Relaxed structures: TiCo

Hydrostatic pressure was applied to TiCo. The atoms and the lattice relaxed at each pressure.

TiCo (Pm-3m), spin-polarized, relaxed in RPBE (GPAW):
{"group": "Pm-3m", "cell": {"a": 3.012}, "sites": [["Co", "1b", 0.5, 0.5, 0.5], ["Ti", "1a", 0, 0, 0]]}

TiCo (Pm-3m), at 4 GPa, spin-polarized, relaxed in PBEsol (VASP):
{"group": "Pm-3m", "cell": {"a": 2.916}, "sites": [["Co", "1b", 0.5, 0.5, 0.5], ["Ti", "1a", 0, 0, 0]]}

TiCo (Pm-3m), at 4 GPa, spin-polarized, relaxed in RPBE (GPAW):
{"group": "Pm-3m", "cell": {"a": 2.987}, "sites": [["Co", "1b", 0.5, 0.5, 0.5], ["Ti", "1a", 0, 0, 0]]}

TiCo (Pm-3m), at 4 GPa, spin-polarized, relaxed in r2SCAN (VASP):
{"group": "Pm-3m", "cell": {"a": 2.965}, "sites": [["Co", "1b", 0.5, 0.5, 0.5], ["Ti", "1a", 0, 0, 0]]}

TiCo (Pm-3m), at 8 GPa, spin-polarized, relaxed in PBEsol (VASP):
{"group": "Pm-3m", "cell": {"a": 2.897}, "sites": [["Co", "1b", 0.5, 0.5, 0.5], ["Ti", "1a", 0, 0, 0]]}

TiCo (Pm-3m), at 8 GPa, spin-polarized, relaxed in RPBE (GPAW):
{"group": "Pm-3m", "cell": {"a": 2.965}, "sites": [["Co", "1b", 0.5, 0.5, 0.5], ["Ti", "1a", 0, 0, 0]]}

TiCo (Pm-3m), at 8 GPa, spin-polarized, relaxed in r2SCAN (VASP):
{"group": "Pm-3m", "cell": {"a": 2.943}, "sites": [["Co", "1b", 0.5, 0.5, 0.5], ["Ti", "1a", 0, 0, 0]]}

TiCo (Pm-3m), at 12 GPa, spin-polarized, relaxed in PBEsol (VASP):
{"group": "Pm-3m", "cell": {"a": 2.879}, "sites": [["Co", "1b", 0.5, 0.5, 0.5], ["Ti", "1a", 0, 0, 0]]}

TiCo (Pm-3m), at 12 GPa, spin-polarized, relaxed in RPBE (GPAW):
{"group": "Pm-3m", "cell": {"a": 2.945}, "sites": [["Co", "1b", 0.5, 0.5, 0.5], ["Ti", "1a", 0, 0, 0]]}

TiCo (Pm-3m), at 12 GPa, spin-polarized, relaxed in r2SCAN (VASP):
{"group": "Pm-3m", "cell": {"a": 2.924}, "sites": [["Co", "1b", 0.5, 0.5, 0.5], ["Ti", "1a", 0, 0, 0]]}
